Relaxed structures: Hf4Au4InGa3

Hydrostatic pressure was applied to Hf4Au4InGa3. The atoms and the lattice relaxed at each pressure.

Hf4Au4InGa3 (P-43m), relaxed in r2SCAN+D3(BJ):
{"group": "P-43m", "cell": {"a": 6.252}, "sites": [["Au", "4e", 0.2542, 0.2542, 0.2542], ["Ga", "3c", 0, 0.5, 0.5], ["Hf", "1b", 0.5, 0.5, 0.5], ["Hf", "3d", 0, 0, 0.5], ["In", "1a", 0, 0, 0]]}

Hf4Au4InGa3 (P-43m), at 1 GPa, relaxed in HSE06:
{"group": "P-43m", "cell": {"a": 6.271}, "sites": [["Au", "4e", 0.2541, 0.2541, 0.2541], ["Ga", "3c", 0, 0.5, 0.5], ["Hf", "1b", 0.5, 0.5, 0.5], ["Hf", "3d", 0, 0, 0.5], ["In", "1a", 0, 0, 0]]}

Hf4Au4InGa3 (P-43m), at 1 GPa, relaxed in PBEsol:
{"group": "P-43m", "cell": {"a": 6.229}, "sites": [["Au", "4e", 0.2543, 0.2543, 0.2543], ["Ga", "3c", 0, 0.5, 0.5], ["Hf", "1b", 0.5, 0.5, 0.5], ["Hf", "3d", 0, 0, 0.5], ["In", "1a", 0, 0, 0]]}

Hf4Au4InGa3 (P-43m), at 1 GPa, relaxed in r2SCAN:
{"group": "P-43m", "cell": {"a": 6.263}, "sites": [["Au", "4e", 0.2542, 0.2542, 0.2542], ["Ga", "3c", 0, 0.5, 0.5], ["Hf", "1b", 0.5, 0.5, 0.5], ["Hf", "3d", 0, 0, 0.5], ["In", "1a", 0, 0, 0]]}

Hf4Au4InGa3 (P-43m), at 1 GPa, relaxed in r2SCAN+D3(BJ):
{"group": "P-43m", "cell": {"a": 6.237}, "sites": [["Au", "4e", 0.2543, 0.2543, 0.2543], ["Ga", "3c", 0, 0.5, 0.5], ["Hf", "1b", 0.5, 0.5, 0.5], ["Hf", "3d", 0, 0, 0.5], ["In", "1a", 0, 0, 0]]}

Hf4Au4InGa3 (P-43m), at 2 GPa, relaxed in HSE06:
{"group": "P-43m", "cell": {"a": 6.256}, "sites": [["Au", "4e", 0.2541, 0.2541, 0.2541], ["Ga", "3c", 0, 0.5, 0.5], ["Hf", "1b", 0.5, 0.5, 0.5], ["Hf", "3d", 0, 0, 0.5], ["In", "1a", 0, 0, 0]]}

Hf4Au4InGa3 (P-43m), at 2 GPa, relaxed in PBEsol:
{"group": "P-43m", "cell": {"a": 6.215}, "sites": [["Au", "4e", 0.2543, 0.2543, 0.2543], ["Ga", "3c", 0, 0.5, 0.5], ["Hf", "1b", 0.5, 0.5, 0.5], ["Hf", "3d", 0, 0, 0.5], ["In", "1a", 0, 0, 0]]}

Hf4Au4InGa3 (P-43m), at 2 GPa, relaxed in r2SCAN:
{"group": "P-43m", "cell": {"a": 6.248}, "sites": [["Au", "4e", 0.2543, 0.2543, 0.2543], ["Ga", "3c", 0, 0.5, 0.5], ["Hf", "1b", 0.5, 0.5, 0.5], ["Hf", "3d", 0, 0, 0.5], ["In", "1a", 0, 0, 0]]}

Hf4Au4InGa3 (P-43m), at 2 GPa, relaxed in r2SCAN+D3(BJ):
{"group": "P-43m", "cell": {"a": 6.223}, "sites": [["Au", "4e", 0.2543, 0.2543, 0.2543], ["Ga", "3c", 0, 0.5, 0.5], ["Hf", "1b", 0.5, 0.5, 0.5], ["Hf", "3d", 0, 0, 0.5], ["In", "1a", 0, 0, 0]]}

Hf4Au4InGa3 (P-43m), at 3 GPa, relaxed in HSE06:
{"group": "P-43m", "cell": {"a": 6.241}, "sites": [["Au", "4e", 0.2541, 0.2541, 0.2541], ["Ga", "3c", 0, 0.5, 0.5], ["Hf", "1b", 0.5, 0.5, 0.5], ["Hf", "3d", 0, 0, 0.5], ["In", "1a", 0, 0, 0]]}

Hf4Au4InGa3 (P-43m), at 3 GPa, relaxed in PBEsol:
{"group": "P-43m", "cell": {"a": 6.2}, "sites": [["Au", "4e", 0.2543, 0.2543, 0.2543], ["Ga", "3c", 0, 0.5, 0.5], ["Hf", "1b", 0.5, 0.5, 0.5], ["Hf", "3d", 0, 0, 0.5], ["In", "1a", 0, 0, 0]]}

Hf4Au4InGa3 (P-43m), at 3 GPa, relaxed in r2SCAN:
{"group": "P-43m", "cell": {"a": 6.233}, "sites": [["Au", "4e", 0.2543, 0.2543, 0.2543], ["Ga", "3c", 0, 0.5, 0.5], ["Hf", "1b", 0.5, 0.5, 0.5], ["Hf", "3d", 0, 0, 0.5], ["In", "1a", 0, 0, 0]]}

Hf4Au4InGa3 (P-43m), at 3 GPa, relaxed in r2SCAN+D3(BJ):
{"group": "P-43m", "cell": {"a": 6.209}, "sites": [["Au", "4e", 0.2543, 0.2543, 0.2543], ["Ga", "3c", 0, 0.5, 0.5], ["Hf", "1b", 0.5, 0.5, 0.5], ["Hf", "3d", 0, 0, 0.5], ["In", "1a", 0, 0, 0]]}

Hf4Au4InGa3 (P-43m), at 4 GPa, relaxed in HSE06:
{"group": "P-43m", "cell": {"a": 6.227}, "sites": [["Au", "4e", 0.2541, 0.2541, 0.2541], ["Ga", "3c", 0, 0.5, 0.5], ["Hf", "1b", 0.5, 0.5, 0.5], ["Hf", "3d", 0, 0, 0.5], ["In", "1a", 0, 0, 0]]}

Hf4Au4InGa3 (P-43m), at 4 GPa, relaxed in PBEsol:
{"group": "P-43m", "cell": {"a": 6.187}, "sites": [["Au", "4e", 0.2543, 0.2543, 0.2543], ["Ga", "3c", 0, 0.5, 0.5], ["Hf", "1b", 0.5, 0.5, 0.5], ["Hf", "3d", 0, 0, 0.5], ["In", "1a", 0, 0, 0]]}

Hf4Au4InGa3 (P-43m), at 4 GPa, relaxed in r2SCAN:
{"group": "P-43m", "cell": {"a": 6.219}, "sites": [["Au", "4e", 0.2543, 0.2543, 0.2543], ["Ga", "3c", 0, 0.5, 0.5], ["Hf", "1b", 0.5, 0.5, 0.5], ["Hf", "3d", 0, 0, 0.5], ["In", "1a", 0, 0, 0]]}

Hf4Au4InGa3 (P-43m), at 4 GPa, relaxed in r2SCAN+D3(BJ):
{"group": "P-43m", "cell": {"a": 6.195}, "sites": [["Au", "4e", 0.2543, 0.2543, 0.2543], ["Ga", "3c", 0, 0.5, 0.5], ["Hf", "1b", 0.5, 0.5, 0.5], ["Hf", "3d", 0, 0, 0.5], ["In", "1a", 0, 0, 0]]}
